Relaxed structures: Ga3Al3As5Sb

The amount of Si in Ga3Al3As5Sb was varied, by putting it in place of one Ga atom (next to 1 As and 3 Sb) in cells of 48 and 24 atoms. In each cell the atoms and the lattice relaxed.

Ga3Al3As5Sb (P3m1), relaxed in r2SCAN:
{"group": "P3m1", "cell": {"a": 4.068, "c": 19.92}, "sites": [["Al", "1a", 0, 0, 0.5017], ["Al", "1b", "1/3", "2/3", 0.6654], ["Al", "1c", "2/3", "1/3", 0.3384], ["As", "1a", 0, 0, 0.3782], ["As", "1a", 0, 0, 0.8685], ["As", "1b", "1/3", "2/3", 0.5417], ["As", "1c", "2/3", "1/3", 0.215], ["As", "1c", "2/3", "1/3", 0.7049], ["Ga", "1a", 0, 0, 0.9912], ["Ga", "1b", "1/3", "2/3", 0.1745], ["Ga", "1c", "2/3", "1/3", 0.8285], ["Sb", "1b", "1/3", "2/3", 0.042]]}

Si substituting for Ga (next to 1 As and 3 Sb) in Ga3Al3As5Sb (P3m1), 8.33% Si, relaxed in r2SCAN:
{"group": "P3m1", "cell": {"a": 8.149, "c": 19.9}, "sites": [["Al", "1a", 0, 0, 0.5021], ["Al", "1b", "1/3", "2/3", 0.3377], ["Al", "1c", "2/3", "1/3", 0.6659], ["Al", "3d", 0.1668, 0.3336, 0.6652], ["Al", "3d", 0.333, 0.1665, 0.3392], ["Al", "3d", 0.5001, 0.0002, 0.502], ["As", "1a", 0, 0, 0.3784], ["As", "1a", 0, 0, 0.87], ["As", "1b", "1/3", "2/3", 0.2132], ["As", "1b", "1/3", "2/3", 0.7043], ["As", "1c", "2/3", "1/3", 0.5421], ["As", "3d", 0.0004, 0.5002, 0.8672], ["As", "3d", 0.0006, 0.5003, 0.3781], ["As", "3d", 0.1667, 0.3335, 0.5417], ["As", "3d", 0.3323, 0.1661, 0.7051], ["As", "3d", 0.3332, 0.1666, 0.2153], ["Ga", "1b", "1/3", "2/3", 0.8278], ["Ga", "1c", "2/3", "1/3", 0.1771], ["Ga", "3d", 0.1652, 0.3305, 0.1764], ["Ga", "3d", 0.3356, 0.1678, 0.8288], ["Ga", "3d", 0.5025, 0.0049, 0.9889], ["Sb", "1c", "2/3", "1/3", 0.0435], ["Sb", "3d", 0.1664, 0.3328, 0.0413], ["Si", "1a", 0, 0, 0.9903]]}

Si substituting for Ga (next to 1 As and 3 Sb) in Ga3Al3As5Sb (P3m1), 8.33% Si, relaxed in PBEsol:
{"group": "P3m1", "cell": {"a": 8.139, "c": 19.85}, "sites": [["Al", "1a", 0, 0, 0.5021], ["Al", "1b", "1/3", "2/3", 0.3374], ["Al", "1c", "2/3", "1/3", 0.6662], ["Al", "3d", 0.1668, 0.3337, 0.6653], ["Al", "3d", 0.3329, 0.1665, 0.3393], ["Al", "3d", 0.5001, 0.0002, 0.5021], ["As", "1a", 0, 0, 0.3783], ["As", "1a", 0, 0, 0.8699], ["As", "1b", "1/3", "2/3", 0.2125], ["As", "1b", "1/3", "2/3", 0.7044], ["As", "1c", "2/3", "1/3", 0.5421], ["As", "3d", 0.0004, 0.5002, 0.8671], ["As", "3d", 0.0008, 0.5004, 0.3779], ["As", "3d", 0.1668, 0.3335, 0.5416], ["As", "3d", 0.3322, 0.1661, 0.7053], ["As", "3d", 0.3331, 0.1666, 0.2151], ["Ga", "1b", "1/3", "2/3", 0.8279], ["Ga", "1c", "2/3", "1/3", 0.1772], ["Ga", "3d", 0.1651, 0.3302, 0.1762], ["Ga", "3d", 0.3354, 0.1677, 0.829], ["Ga", "3d", 0.5027, 0.0054, 0.989], ["Sb", "1c", "2/3", "1/3", 0.0439], ["Sb", "3d", 0.1665, 0.3331, 0.0414], ["Si", "1a", 0, 0, 0.9906]]}

Si substituting for Ga (next to 1 As and 3 Sb) in Ga3Al3As5Sb (P3m1), 16.7% Si, relaxed in r2SCAN:
24
Lattice="-4.0735 0 0 2.0367 -3.5277 0 0 0 39.7206" pbc="T T T"
Sb 0 -2.352 0.765
Ga 0 -2.352 3.49
As -2.037 -1.176 4.225
Al -2.037 -1.176 6.709
As 0 0 7.484
Al 0 0 9.957
As 0 -2.352 10.741
Al 0 -2.352 13.21
As -2.037 -1.176 13.991
Ga -2.037 -1.176 16.459
As 0 0 17.249
Ga 0 0 19.693
Sb 0 -2.352 20.701
Ga 0 -2.352 23.343
As -2.037 -1.176 24.143
Al -2.037 -1.176 26.599
As 0 0 27.394
Al 0 0 29.851
As 0 -2.352 30.65
Al 0 -2.352 33.103
As -2.037 -1.176 33.893
Ga -2.037 -1.176 36.347
As 0 0 37.108
Si 0 0 39.471

Si substituting for Ga (next to 1 As and 3 Sb) in Ga3Al3As5Sb (P3m1), 16.7% Si, relaxed in PBEsol:
24
Lattice="-4.0693 0 0 2.0347 -3.5242 0 0 0 39.6186" pbc="T T T"
Sb 0 -2.349 0.765
Ga 0 -2.349 3.479
As -2.035 -1.175 4.205
Al -2.035 -1.175 6.689
As 0 0 7.458
Al 0 0 9.93
As 0 -2.349 10.709
Al 0 -2.349 13.177
As -2.035 -1.175 13.957
Ga -2.035 -1.175 16.422
As 0 0 17.205
Ga 0 0 19.645
Sb 0 -2.349 20.651
Ga 0 -2.349 23.284
As -2.035 -1.175 24.075
Al -2.035 -1.175 26.53
As 0 0 27.322
Al 0 0 29.777
As 0 -2.349 30.574
Al 0 -2.349 33.025
As -2.035 -1.175 33.813
Ga -2.035 -1.175 36.261
As 0 0 37.008
Si 0 0 39.37
